Computed properties of AlB3N3P (P-6m2)

The starting structure is that of BN (P-6m2), with 1/4 of the B replaced by Al and 1/4 of the N replaced by P in one ordered arrangement.

Method
The geometry is from rev-vdW-DF2 (Quantum ESPRESSO, 50 Ry cutoff) under symmetry constraints. Single-point runs followed with the hybrid HSE03 (VASP) and rSCAN (GPAW).

Computing times, on virtual CPUs of a shared server
Method | k-points | One run
rev-vdW-DF2 (Quantum ESPRESSO) | 9×9×2 | 3.6 min on 2 CPUs
rSCAN (GPAW) | 9×9×2 | not given
HSE03 (VASP) | 5×5×1 | not given
One run is the wall time to compute the 8-atom cell from scratch, at fixed geometry with those k-points, plus any analysis of its bands, orbitals and charges, which differs between methods.

A machine-learned potential finds that this structure, once disturbed, distorts and gains at least 2321 meV per atom. The formation energy's elemental references include orthorhombic P.

Structure
The crystal is hexagonal (P-6m2). Its primitive cell in POSCAR format:
AlB3N3P
1.0
3.0972 0 0
-1.5486 2.6823 0
0 0 12.6798
B N Al P
3 3 1 1
Direct
0.6667 0.3333 0.7404
0.6667 0.3333 0.2596
0 0 0.5
0 0 0.7401
0 0 0.2599
0.3333 0.6667 0.5
0 0 0
0.3333 0.6667 0

Al has 3 P at 1.79 Å; B has 3 N at 1.79 Å.

Properties
Property | Method and value
Band gap (eV) | rev-vdW-DF2 gives 0.37, HSE03 gives 1.11, rSCAN gives 0.56
Formation energy (eV/atom) | rev-vdW-DF2 gives 1.374
Volume per atom (Å³) | rev-vdW-DF2 gives 13.17
Harmonic-mean electron mass (m_e) | rev-vdW-DF2 gives 0.318
Harmonic-mean hole mass (m_e) | rev-vdW-DF2 gives 0.53

In rev-vdW-DF2 the gap is direct; the valence edge is mainly P p; the conduction edge is mainly B s and N s. The tight-binding model GFN1-xTB has no result, as its cell changes shape by over a third as it relaxes.

Stability
In rev-vdW-DF2 it is unstable against its elements.